Relaxed structures from a DFT study of Zn on Ga's site in GaAs (F-43m)

They can include metastable forms, forms that only their symmetry keeps from distorting, and reference structures, such as a clean host or a free molecule. Many lattices were held, and may come from another functional.

A supercell with the defect (32 As, 31 Ga and 1 Zn atoms, charge -1), relaxed in r2SCAN:
64
Lattice="0 11.3437 0 -11.3437 0 0 0 0 11.3437" pbc="T T T"
Ga -5.672 -0.001 0
Ga -8.52 2.823 0.028
Ga -5.672 5.671 0
Ga 0 5.671 0
Ga -2.825 8.519 0.028
Zn 0 11.342 0.001
As -9.937 1.407 1.406
As -4.244 1.416 1.415
As -1.415 4.245 1.415
As -7.086 4.258 1.416
As -9.927 7.099 1.415
As -4.257 7.087 1.417
As -7.099 9.928 1.416
As -1.405 9.938 1.406
Ga -8.52 0.027 2.825
Ga -11.317 2.824 2.825
Ga -5.67 2.831 2.832
Ga -8.513 5.674 2.832
Ga -2.832 5.668 2.832
Ga -5.675 8.512 2.832
Ga -0.028 8.519 2.825
Ga -2.825 11.316 2.825
As -1.415 1.416 4.244
As -9.927 9.928 4.244
As -7.086 1.418 4.257
As -9.926 4.258 4.257
As -4.252 4.253 4.252
As -7.091 7.092 4.252
As -1.416 7.087 4.257
As -4.257 9.927 4.257
Ga -5.672 -0.001 5.672
Ga 0 -0.001 5.672
Ga -8.513 2.831 5.675
Ga -2.832 2.831 5.669
Ga -5.672 5.671 5.672
Ga 0 5.671 5.672
Ga -8.513 8.512 5.67
Ga -2.832 8.512 5.675
As -9.927 1.417 7.098
As -4.257 1.418 7.086
As -7.091 4.253 7.091
As -1.416 4.258 7.086
As -9.926 7.087 7.086
As -4.252 7.092 7.091
As -7.086 9.927 7.086
As -1.416 9.928 7.099
Ga -2.825 0.027 8.52
Ga -5.675 2.831 8.513
Ga -0.028 2.823 8.52
Ga -8.513 5.668 8.513
Ga -2.832 5.674 8.513
Ga -11.317 8.519 8.52
Ga -5.67 8.512 8.513
Ga -8.52 11.316 8.52
As -7.098 1.417 9.927
As -1.405 1.406 9.937
As -9.927 4.245 9.927
As -4.257 4.258 9.926
As -7.086 7.087 9.926
As -1.415 7.099 9.927
As -9.937 9.938 9.937
As -4.244 9.928 9.927
Ga -2.825 2.823 11.317
Ga -8.52 8.519 11.317

A supercell with the defect (108 As, 107 Ga and 1 Zn atoms, charge -1), relaxed in r2SCAN:
216
Lattice="0 17.0155 0 -17.0155 0 0 0 0 17.0155" pbc="T T T"
Ga -11.355 0 0
Ga -5.66 0.001 0
Zn 0.001 0.001 -0.001
Ga -14.193 2.823 0.03
Ga -8.508 2.834 0
Ga -11.342 5.673 0.003
Ga 0 5.661 0
Ga -14.181 8.508 0
Ga -8.507 8.508 0
Ga -2.834 8.508 0
Ga -5.673 11.343 0.002
Ga 0.001 11.356 -0.001
Ga -8.507 14.182 0
Ga -2.822 14.193 0.028
As -15.61 1.406 1.408
As -9.928 1.417 1.418
As -4.241 1.416 1.416
As -1.416 4.241 1.416
As -12.757 4.259 1.417
As -7.088 4.252 1.418
As -15.598 7.087 1.418
As -9.924 7.092 1.419
As -4.252 7.088 1.418
As -12.763 9.927 1.418
As -7.091 9.924 1.419
As -1.417 9.928 1.417
As -15.599 12.774 1.416
As -9.927 12.763 1.418
As -4.258 12.757 1.416
As -12.775 15.599 1.416
As -7.087 15.598 1.417
As -1.405 15.61 1.405
Ga -14.191 0.03 2.824
Ga -8.507 0 2.834
Ga -16.986 2.824 2.824
Ga -11.346 2.837 2.837
Ga -5.663 2.829 2.828
Ga -14.178 5.669 2.837
Ga -8.506 5.671 2.835
Ga -2.828 5.663 2.828
Ga -11.345 8.509 2.835
Ga -5.67 8.507 2.835
Ga 0 8.508 2.834
Ga -8.509 11.346 2.835
Ga -2.836 11.347 2.836
Ga -14.187 11.353 2.828
Ga -11.352 14.188 2.828
Ga -5.668 14.179 2.836
Ga -0.028 14.193 2.822
Ga -2.822 16.987 2.822
As -1.416 1.416 4.241
As -15.599 15.6 4.241
As -12.756 1.417 4.26
As -7.088 1.418 4.253
As -15.599 4.259 4.26
As -9.924 4.254 4.255
As -4.251 4.251 4.251
As -12.761 7.091 4.255
As -7.089 7.089 4.254
As -1.418 7.088 4.252
As -15.597 9.927 4.252
As -9.926 9.927 4.254
As -4.254 9.925 4.254
As -12.764 12.764 4.251
As -7.09 12.762 4.254
As -1.416 12.757 4.258
As -9.927 15.597 4.252
As -4.258 15.6 4.258
Ga -11.341 0.002 5.674
Ga 0.001 0.001 5.66
Ga -14.178 2.837 5.67
Ga -8.506 2.835 5.67
Ga -2.828 2.828 5.663
Ga -17.013 5.674 5.674
Ga -11.344 5.672 5.672
Ga -5.668 5.669 5.668
Ga -14.18 8.509 5.67
Ga -8.507 8.508 5.671
Ga -2.835 8.507 5.67
Ga -11.347 11.347 5.668
Ga -5.671 11.345 5.671
Ga -0.002 11.343 5.673
Ga -14.187 14.188 5.663
Ga -8.509 14.181 5.67
Ga -2.836 14.179 5.668
Ga -5.673 17.013 5.673
As -15.599 1.417 7.088
As -9.924 1.419 7.092
As -4.252 1.418 7.088
As -12.761 4.254 7.092
As -7.089 4.254 7.089
As -1.418 4.252 7.088
As -15.597 7.092 7.092
As -9.926 7.09 7.09
As -4.254 7.089 7.089
As -12.762 9.926 7.089
As -7.09 9.926 7.09
As -1.418 9.924 7.091
As -15.597 12.763 7.088
As -9.926 12.762 7.089
As -4.254 12.762 7.09
As -12.763 15.597 7.088
As -7.091 15.597 7.091
As -1.417 15.599 7.087
Ga -14.181 0 8.508
Ga -8.507 0 8.507
Ga -2.834 0 8.507
Ga -11.346 2.835 8.51
Ga -5.67 2.835 8.506
Ga 0 2.834 8.508
Ga -14.181 5.67 8.51
Ga -8.508 5.671 8.508
Ga -2.835 5.671 8.506
Ga -11.345 8.508 8.508
Ga -5.671 8.508 8.507
Ga 0 8.508 8.507
Ga -14.18 11.345 8.506
Ga -8.507 11.345 8.507
Ga -2.835 11.346 8.509
Ga -11.345 14.18 8.506
Ga -5.67 14.181 8.509
Ga 0 14.182 8.507
As -12.764 1.418 9.928
As -7.092 1.419 9.924
As -1.418 1.417 9.929
As -15.598 4.252 9.928
As -9.927 4.253 9.927
As -4.255 4.254 9.924
As -12.762 7.088 9.927
As -7.09 7.09 9.926
As -1.419 7.092 9.924
As -15.597 9.923 9.924
As -9.926 9.925 9.926
As -4.254 9.927 9.926
As -12.761 12.761 9.924
As -7.089 12.762 9.926
As -1.418 12.763 9.927
As -15.598 15.598 9.929
As -9.924 15.597 9.924
As -4.253 15.597 9.927
Ga -5.674 0.002 11.341
Ga -8.51 2.835 11.346
Ga -2.837 2.837 11.346
Ga -11.347 5.668 11.347
Ga -5.672 5.672 11.344
Ga -0.003 5.673 11.342
Ga -14.181 8.506 11.346
Ga -8.508 8.508 11.345
Ga -2.835 8.509 11.345
Ga -17.013 11.342 11.341
Ga -11.344 11.344 11.344
Ga -5.668 11.347 11.347
Ga -14.178 14.178 11.346
Ga -8.506 14.18 11.345
Ga -11.342 17.013 11.342
Ga 0 0 11.355
Ga -14.188 2.827 11.353
Ga -2.828 14.188 11.352
As -15.601 1.415 12.776
As -9.928 1.418 12.764
As -4.26 1.417 12.756
As -12.765 4.25 12.765
As -7.092 4.254 12.761
As -1.417 4.259 12.757
As -15.598 7.087 12.764
As -9.927 7.088 12.762
As -4.255 7.091 12.761
As -12.761 9.924 12.761
As -7.089 9.926 12.762
As -1.418 9.927 12.763
As -15.599 12.755 12.756
As -9.924 12.761 12.761
As -4.251 12.764 12.764
As -12.757 15.598 12.757
As -7.088 15.597 12.763
As -1.416 15.599 12.775
Ga -8.508 0 14.181
Ga -2.824 0.03 14.191
Ga -11.353 2.827 14.188
Ga -5.67 2.837 14.178
Ga -0.03 2.823 14.193
Ga -14.188 5.662 14.188
Ga -8.51 5.67 14.181
Ga -2.837 5.669 14.178
Ga -11.346 8.506 14.181
Ga -5.67 8.509 14.18
Ga 0 8.508 14.181
Ga -14.178 11.345 14.178
Ga -8.506 11.345 14.18
Ga -2.828 11.353 14.187
Ga -16.986 14.192 14.191
Ga -11.346 14.178 14.178
Ga -5.663 14.188 14.187
Ga -14.193 16.985 14.193
As -12.776 1.415 15.601
As -7.088 1.417 15.599
As -1.408 1.406 15.61
As -15.601 4.24 15.601
As -9.928 4.252 15.598
As -4.26 4.259 15.599
As -12.764 7.087 15.598
As -7.092 7.092 15.597
As -1.418 7.087 15.598
As -15.599 9.928 15.599
As -9.924 9.923 15.597
As -4.252 9.927 15.597
As -12.756 12.755 15.599
As -7.088 12.763 15.597
As -1.416 12.774 15.599
As -15.61 15.607 15.61
As -9.929 15.598 15.598
As -4.241 15.6 15.599
Ga -2.824 2.824 16.986
Ga -5.674 5.674 17.013
Ga -11.341 11.342 17.013
Ga -14.191 14.192 16.986

A supercell with the defect (32 As, 31 Ga and 1 Zn atoms, charge -1), relaxed in HSE06 with r2SCAN's correction to the forces for the k-mesh:
64
Lattice="0 11.3332 0 -11.3332 0 0 0 0 11.3332" pbc="T T T"
Ga -5.667 0 0
Zn 0.001 -0.001 0
Ga -8.51 2.823 0.027
Ga -5.667 5.666 0
Ga 0 5.666 0
Ga -2.824 8.509 0.028
As -9.921 1.412 1.411
As -4.24 1.415 1.415
As -1.415 4.241 1.415
As -7.078 4.255 1.416
As -9.918 7.093 1.414
As -4.255 7.079 1.416
As -7.092 9.919 1.415
As -1.412 9.921 1.412
Ga -8.51 0.027 2.824
Ga -11.306 2.823 2.824
Ga -5.664 2.828 2.829
Ga -8.505 5.669 2.829
Ga -2.829 5.663 2.829
Ga -5.67 8.504 2.829
Ga -0.028 8.509 2.824
Ga -2.824 11.305 2.824
As -1.415 1.415 4.24
As -4.248 4.249 4.248
As -7.085 7.085 4.248
As -9.918 9.919 4.24
As -7.078 1.416 4.254
As -9.917 4.255 4.254
As -1.416 7.079 4.255
As -4.254 9.917 4.254
Ga -5.667 0 5.667
Ga 0 0 5.667
Ga -8.505 2.829 5.67
Ga -2.829 2.828 5.664
Ga -5.667 5.666 5.667
Ga 0 5.666 5.667
Ga -8.505 8.504 5.664
Ga -2.829 8.504 5.67
As -9.918 1.415 7.091
As -4.254 1.416 7.079
As -7.084 4.249 7.084
As -1.416 4.255 7.078
As -9.917 7.079 7.079
As -4.248 7.085 7.085
As -7.078 9.917 7.078
As -1.415 9.919 7.092
Ga -2.824 0.027 8.51
Ga -5.67 2.829 8.504
Ga -0.027 2.823 8.51
Ga -8.505 5.663 8.505
Ga -2.829 5.669 8.505
Ga -11.306 8.509 8.51
Ga -5.664 8.504 8.505
Ga -8.509 11.306 8.509
As -7.091 1.415 9.918
As -1.411 1.412 9.921
As -9.918 4.241 9.918
As -4.254 4.255 9.917
As -7.079 7.079 9.917
As -1.415 7.093 9.918
As -9.92 9.922 9.921
As -4.24 9.919 9.918
Ga -2.824 2.823 11.306
Ga -8.51 8.509 11.306

A supercell with the defect (32 As, 31 Ga and 1 Zn atoms, charge -1), relaxed in PBEsol with r2SCAN's correction to the forces for the k-mesh:
64
Lattice="0 11.3667 0 -11.3667 0 0 0 0 11.3667" pbc="T T T"
Ga -5.683 0 0
Ga -8.539 2.828 0.029
Ga -5.684 5.683 0.001
Ga 0 5.683 0
Ga -2.828 8.538 0.028
As -9.965 1.401 1.402
As -4.252 1.419 1.419
As -7.101 4.265 1.419
As -1.418 4.253 1.418
As -9.947 7.115 1.418
As -4.264 7.103 1.419
As -7.114 9.948 1.418
As -1.399 9.968 1.399
Ga -8.538 0.028 2.829
Ga -11.339 2.829 2.829
Ga -5.681 2.837 2.837
Ga -8.53 5.686 2.837
Ga -2.837 5.68 2.837
Ga -5.686 8.529 2.837
Ga -0.028 8.538 2.828
Ga -2.828 11.338 2.828
As -7.101 1.42 4.265
As -1.419 1.419 4.252
As -9.947 4.265 4.265
As -4.261 4.261 4.26
As -7.105 7.106 4.26
As -1.419 7.102 4.264
As -9.947 9.948 4.252
As -4.264 9.948 4.264
Ga -5.683 -0.001 5.684
Ga 0 0 5.683
Ga -8.531 2.836 5.687
Ga -2.838 2.837 5.681
Ga -5.684 5.683 5.684
Ga -0.001 5.683 5.684
Ga -8.53 8.529 5.681
Ga -2.837 8.529 5.686
As -9.948 1.419 7.115
As -4.265 1.42 7.101
As -7.106 4.261 7.106
As -1.419 4.265 7.101
As -9.947 7.102 7.101
As -4.261 7.106 7.105
As -7.101 9.947 7.101
As -1.419 9.948 7.114
Ga -2.829 0.028 8.538
Ga -5.687 2.836 8.531
Ga -0.03 2.827 8.539
Ga -8.531 5.679 8.531
Ga -2.837 5.686 8.53
Ga -11.339 8.538 8.538
Ga -5.681 8.529 8.53
Ga -8.538 11.338 8.538
As -7.114 1.419 9.948
As -9.948 4.251 9.948
As -4.265 4.265 9.947
As -7.101 7.101 9.947
As -1.419 7.115 9.948
As -4.252 9.948 9.947
As -1.402 1.401 9.966
As -9.965 9.965 9.965
Ga -2.829 2.828 11.339
Ga -8.538 8.537 11.339
Zn -11.364 0.001 11.365
